Relaxed structures: TiIrO4

A uniaxial stress strained TiIrO4 along [001]. Positive strain is tensile. Indices refer to the conventional cell of the ordered crystal (P21/c). On the tetragonal axes of the simpler crystal in which Ti and Ir aren't told apart, [001] is of the type <101>. The atoms and the rest of the lattice relaxed, so that the only stress is the imposed one.

TiIrO4 (P21/c), -0.5% uniaxial strain along [001], relaxed in PBEsol (Quantum ESPRESSO):
{"group": "P2_1/c", "cell": {"a": 5.514, "b": 4.631, "c": 5.429, "beta": 114.55}, "sites": [["Ir", "2d", 0.5, 0, 0.5], ["O", "4e", 0.1443, 0.7023, 0.8429], ["O", "4e", 0.3482, 0.1984, 0.1432], ["Ti", "2a", 0, 0, 0]]}

TiIrO4 (P21/c), -1% uniaxial strain along [001], relaxed in PBEsol (Quantum ESPRESSO):
{"group": "P2_1/c", "cell": {"a": 5.502, "b": 4.648, "c": 5.402, "beta": 114.28}, "sites": [["Ir", "2d", 0.5, 0, 0.5], ["O", "4e", 0.1438, 0.7004, 0.8442], ["O", "4e", 0.3488, 0.1966, 0.1419], ["Ti", "2a", 0, 0, 0]]}

TiIrO4 (P21/c), -1.5% uniaxial strain along [001], relaxed in PBEsol (Quantum ESPRESSO):
{"group": "P2_1/c", "cell": {"a": 5.49, "b": 4.666, "c": 5.375, "beta": 114.0}, "sites": [["Ir", "2d", 0.5, 0, 0.5], ["O", "4e", 0.1432, 0.6984, 0.8457], ["O", "4e", 0.3495, 0.1946, 0.1404], ["Ti", "2a", 0, 0, 0]]}

TiIrO4 (P21/c), -1.5% uniaxial strain along [001], other dimensions held, relaxed in PBEsol (Quantum ESPRESSO):
{"group": "P2_1/c", "cell": {"a": 5.511, "b": 4.614, "c": 5.375, "beta": 114.49}, "sites": [["Ir", "2d", 0.5, 0, 0.5], ["O", "4e", 0.1448, 0.7017, 0.8451], ["O", "4e", 0.3476, 0.1975, 0.1413], ["Ti", "2a", 0, 0, 0]]}
